Relaxed structures: Mn6Ni16Ge7

In Mn6Ni16Ge7, one Ge atom in 7 (site 1 of 2) was replaced by Si, Ga or Pb. All runs used one cell of 29 atoms, in which the atoms and the lattice relaxed.

Mn6Ni16Ge7 (Fm-3m), spin-polarized, relaxed in PBEsol (VASP):
{"group": "Fm-3m", "cell": {"a": 11.179}, "sites": [["Ge", "4a", 0, 0, 0], ["Ge", "24d", 0, 0.25, 0.25], ["Mn", "24e", 0, 0, 0.3085], ["Ni", "32f", 0.1183, 0.1183, 0.1183], ["Ni", "32f", 0.1655, 0.1655, 0.3345]]}

Si substituting for Ge (site 1 of 2) in Mn6Ni16Ge7 (Fm-3m), 1 in 7, spin-polarized, relaxed in PBEsol (VASP):
{"group": "Fm-3m", "cell": {"a": 11.143}, "sites": [["Ge", "24d", 0, 0.25, 0.25], ["Mn", "24e", 0, 0, 0.3081], ["Ni", "32f", 0.1164, 0.1164, 0.1164], ["Ni", "32f", 0.1658, 0.1658, 0.3342], ["Si", "4a", 0, 0, 0]]}

Ga substituting for Ge (site 1 of 2) in Mn6Ni16Ge7 (Fm-3m), 1 in 7, spin-polarized, relaxed in PBEsol (VASP):
{"group": "Fm-3m", "cell": {"a": 11.182}, "sites": [["Ga", "4a", 0, 0, 0], ["Ge", "24d", 0, 0.25, 0.25], ["Mn", "24e", 0, 0, 0.3063], ["Ni", "32f", 0.119, 0.119, 0.119], ["Ni", "32f", 0.1653, 0.1653, 0.3347]]}

Pb substituting for Ge (site 1 of 2) in Mn6Ni16Ge7 (Fm-3m), 1 in 7, spin-polarized, relaxed in PBEsol (VASP):
{"group": "Fm-3m", "cell": {"a": 11.317}, "sites": [["Ge", "24d", 0, 0.25, 0.25], ["Mn", "24e", 0, 0, 0.3085], ["Ni", "32f", 0.1248, 0.1248, 0.1248], ["Ni", "32f", 0.1637, 0.1637, 0.3363], ["Pb", "4a", 0, 0, 0]]}
